Relaxed structures: SnO

One point defect at a time was put into SnO: O vacancy; Sn vacancy; Sn interstitial. The perfect cell has 32 atoms. Its lattice was held, and the atoms relaxed.

A neutral O vacancy in SnO (P4/nmm), 32-atom cell, relaxed in r2SCAN+rVV10 (VASP):
{"group": "I-42m", "cell": {"a": 10.749, "c": 9.511}, "sites": [["O", "2b", 0, 0, 0.5], ["O", "4c", 0, 0.5, 0], ["O", "8f", 0, 0.2519, 0], ["O", "8g", 0, 0.25, 0.5], ["O", "8i", 0.2492, 0.2492, 0.9986], ["Sn", "8i", 0.1221, 0.1221, 0.8804], ["Sn", "8i", 0.1258, 0.1258, 0.379], ["Sn", "16j", 0.1247, 0.3739, 0.6215]]}

A neutral O vacancy in SnO (P4/nmm), 32-atom cell, relaxed in rev-vdW-DF2 (VASP):
{"group": "I-42m", "cell": {"a": 10.878, "c": 9.691}, "sites": [["O", "2b", 0, 0, 0.5], ["O", "4c", 0, 0.5, 0], ["O", "8f", 0, 0.2511, 0], ["O", "8g", 0, 0.2499, 0.5], ["O", "8i", 0.2493, 0.2493, 0.9981], ["Sn", "8i", 0.1221, 0.1221, 0.8814], ["Sn", "8i", 0.1256, 0.1256, 0.3801], ["Sn", "16j", 0.1248, 0.3737, 0.62]]}

A neutral O vacancy in SnO (P4/nmm), 32-atom cell, relaxed in LDA (CP2K):
{"group": "I-42m", "cell": {"a": 10.677, "c": 9.353}, "sites": [["O", "2b", 0, 0, 0.5], ["O", "4c", 0, 0.5, 0], ["O", "8f", 0, 0.2508, 0], ["O", "8g", 0, 0.25, 0.5], ["O", "8i", 0.2492, 0.2492, 0.9985], ["Sn", "8i", 0.1228, 0.1228, 0.8783], ["Sn", "8i", 0.1258, 0.1258, 0.3776], ["Sn", "16j", 0.1248, 0.3738, 0.6229]]}

A neutral Sn vacancy in SnO (P4/nmm), 32-atom cell, relaxed in r2SCAN+rVV10 (VASP):
{"group": "I4mm", "cell": {"a": 10.749, "c": 9.511}, "sites": [["O", "8c", 0.1254, 0.1254, 0.3777], ["O", "8c", 0.1362, 0.1362, 0.8862], ["O", "16e", 0.1219, 0.3771, 0.3705], ["Sn", "2a", 0, 0, 0.2584], ["Sn", "4b", 0, 0.5, 0.2511], ["Sn", "8c", 0.2475, 0.2475, 0.7566], ["Sn", "8d", 0, 0.2432, 0.9904], ["Sn", "8d", 0, 0.2554, 0.4941]]}

A neutral Sn vacancy in SnO (P4/nmm), 32-atom cell, relaxed in rev-vdW-DF2 (VASP):
{"group": "I4mm", "cell": {"a": 10.878, "c": 9.691}, "sites": [["O", "8c", 0.1256, 0.1256, 0.3784], ["O", "8c", 0.1364, 0.1364, 0.886], ["O", "16e", 0.1218, 0.3772, 0.3701], ["Sn", "2a", 0, 0, 0.2604], ["Sn", "4b", 0, 0.5, 0.2523], ["Sn", "8c", 0.2477, 0.2477, 0.7581], ["Sn", "8d", 0, 0.2434, 0.989], ["Sn", "8d", 0, 0.2556, 0.4931]]}

A neutral Sn vacancy in SnO (P4/nmm), 32-atom cell, relaxed in LDA (CP2K):
{"group": "I4mm", "cell": {"a": 10.677, "c": 9.353}, "sites": [["O", "8c", 0.1255, 0.1255, 0.379], ["O", "8c", 0.1369, 0.1369, 0.8865], ["O", "16e", 0.1219, 0.3774, 0.3697], ["Sn", "2a", 0, 0, 0.2587], ["Sn", "4b", 0, 0.5, 0.2493], ["Sn", "8c", 0.2478, 0.2478, 0.7555], ["Sn", "8d", 0, 0.2429, 0.9909], ["Sn", "8d", 0, 0.2567, 0.4956]]}

A neutral Sn interstitial in SnO (P4/nmm), 32-atom cell, relaxed in r2SCAN+rVV10 (VASP):
{"group": "I4mm", "cell": {"a": 10.749, "c": 9.511}, "sites": [["O", "8c", 0.1302, 0.1302, 0.3428], ["O", "8c", 0.1306, 0.1306, 0.9149], ["O", "16e", 0.1216, 0.3747, 0.864], ["Sn", "2a", 0, 0, 0.2336], ["Sn", "2a", 0, 0, 0.5794], ["Sn", "2a", 0, 0, 0.8518], ["Sn", "4b", 0, 0.5, 0.237], ["Sn", "8c", 0.2418, 0.2418, 0.7465], ["Sn", "8d", 0, 0.2535, 0.4762], ["Sn", "8d", 0, 0.2721, 0.0103]]}

A neutral Sn interstitial in SnO (P4/nmm), 32-atom cell, relaxed in rev-vdW-DF2 (VASP):
{"group": "I4mm", "cell": {"a": 10.878, "c": 9.691}, "sites": [["O", "8c", 0.1296, 0.1296, 0.9168], ["O", "8c", 0.1299, 0.1299, 0.3432], ["O", "16e", 0.1216, 0.3742, 0.8638], ["Sn", "2a", 0, 0, 0.2327], ["Sn", "2a", 0, 0, 0.5766], ["Sn", "2a", 0, 0, 0.848], ["Sn", "4b", 0, 0.5, 0.2388], ["Sn", "8c", 0.2413, 0.2413, 0.7481], ["Sn", "8d", 0, 0.2536, 0.4741], ["Sn", "8d", 0, 0.2713, 0.0099]]}

A neutral Sn interstitial in SnO (P4/nmm), 32-atom cell, relaxed in LDA (CP2K):
{"group": "I4mm", "cell": {"a": 10.677, "c": 9.353}, "sites": [["O", "8c", 0.13, 0.13, 0.3421], ["O", "8c", 0.1302, 0.1302, 0.9147], ["O", "16e", 0.1219, 0.3747, 0.8643], ["Sn", "2a", 0, 0, 0.2307], ["Sn", "2a", 0, 0, 0.5808], ["Sn", "2a", 0, 0, 0.8523], ["Sn", "4b", 0, 0.5, 0.2362], ["Sn", "8c", 0.2417, 0.2417, 0.7449], ["Sn", "8d", 0, 0.2524, 0.477], ["Sn", "8d", 0, 0.2726, 0.0119]]}
